Relaxed structures: Sn3Si5

In Sn3Si5, a fraction x of the Sn atoms was replaced by Ge. Every composition used one cell of 16 atoms with 6 of these sites, and the atoms and the lattice relaxed.

Sn3Si5 (P1), relaxed in PBEsol (GPAW):
16
Lattice="6.8507 -2.0641 0.0275 -1.2173 4.1283 7.0466 -1.2172 -4.1275 7.0462" pbc="T T T"
Si 5.531 -2.064 2.112
Sn 1.183 0 2.712
Si 1.777 -2.064 4.094
Sn 4.347 -2.064 4.467
Si 5.097 -4.128 5.857
Si 5.097 0 5.857
Si 0.592 -2.064 6.09
Si 0.592 2.064 6.09
Sn 1.386 -4.128 7.381
Sn 1.386 0 7.381
Si 3.917 -4.127 7.927
Si 3.916 0.001 7.927
Si 4.313 -2.064 9.158
Sn -0.034 0.001 9.758
Si 0.56 -2.064 11.14
Sn 3.13 -2.063 11.514

SnGe2Si5 (Cm), relaxed in PBEsol (GPAW):
{"group": "Cm", "cell": {"a": 13.198, "b": 3.982, "c": 6.896, "beta": 99.83}, "sites": [["Ge", "2a", 0.1904, 0, 0.0441], ["Ge", "2a", 0.3769, 0.5, 0.6321], ["Si", "2a", 0.1241, 0.5, 0.8721], ["Si", "2a", 0.1921, 0.5, 0.5835], ["Si", "2a", 0.3754, 0, 0.1193], ["Si", "2a", 0.4255, 0.5, 0.3052], ["Si", "2a", 0.4422, 0, 0.8172], ["Sn", "2a", 0.1234, 0, 0.3764]]}
